Computed properties of FePtNi3 (Cmcm)

This crystal was built from FeCoNi3 (Cmcm) by replacing Co by Pt.

Structure relaxed by PBEsol in the program Quantum ESPRESSO. Also run on that structure: r2SCAN (VASP). Relaxed separately: the machine-learned potential PET-OMat-S.

Computing times, on virtual CPUs of a shared Intel Xeon server
Method | k-points | One run
PBEsol (Quantum ESPRESSO) | 9×8×8 | 7.8 min on 16 CPUs
r2SCAN (VASP) | 9×8×8 | not given
PET-OMat-S | n/a | under 1 s on 1 CPU
PBEsol+DMFT (w2dynamics) | 10×10×10 | not given
One run is the wall time to compute the 10-atom cell from scratch, at fixed geometry with those k-points, plus any analysis of its bands, orbitals and charges, which differs between methods. DMFT's k-points and times are for primitive cells, which can have fewer atoms, and one run covers its bands and all the iterations of its loop.

The density of states is a broadened average over interpolated bands, and can be 20% or more from the value at the Fermi level itself. The spins were started parallel, and another order may lie lower.

The crystal is orthorhombic (Cmcm). Its primitive cell in JSON:
{"lattice_angstrom": [[0.0, 0.0, -3.614], [-3.5871, 0.0, 0.0], [-1.7935, 8.9461, 0.0]], "species": ["Fe", "Fe", "Pt", "Pt", "Ni", "Ni", "Ni", "Ni", "Ni", "Ni"], "fractional": [[0.75, 0.8429, 0.3141], [0.25, 0.1571, 0.6859], [0.75, 0.0562, 0.8876], [0.25, 0.9438, 0.1124], [0.75, 0.6549, 0.6903], [0.25, 0.3451, 0.3097], [0.75, 0.4464, 0.1073], [0.25, 0.5536, 0.8927], [0.75, 0.2504, 0.4992], [0.25, 0.7496, 0.5008]]}

Property | Method and value
Formation energy (eV/atom) | PBEsol gives −0.108, PET-OMat-S gives −0.113
Spin moment per atom (μB) | PBEsol gives 1.04, r2SCAN gives 1.12
Volume per atom (Å³) | PBEsol gives 11.60, PET-OMat-S gives 12.06
Bulk modulus (GPa) | PET-OMat-S gives 184
Density of states at E_F (states/eV per atom) | PBEsol gives 0.95, r2SCAN gives 0.67

It has no band gap in PBEsol, and the states at the Fermi level are mainly Ni d. Dynamical mean-field theory (PBEsol+DMFT in w2dynamics; U = 6.6 eV and J = 0.82 eV on Fe d; U = 8.5 eV and J = 0.93 eV on Ni d) describes the paramagnet at 600 K. Such results depend on U and J. The paramagnet is a bad metal, in which d electrons of Fe scatter too strongly to form quasiparticles, so it has no mass enhancement. It has unscreened d moments of up to 2.6 μB.

At 0 K, PET-OMat-S finds no imaginary vibration in a supercell of 40 atoms.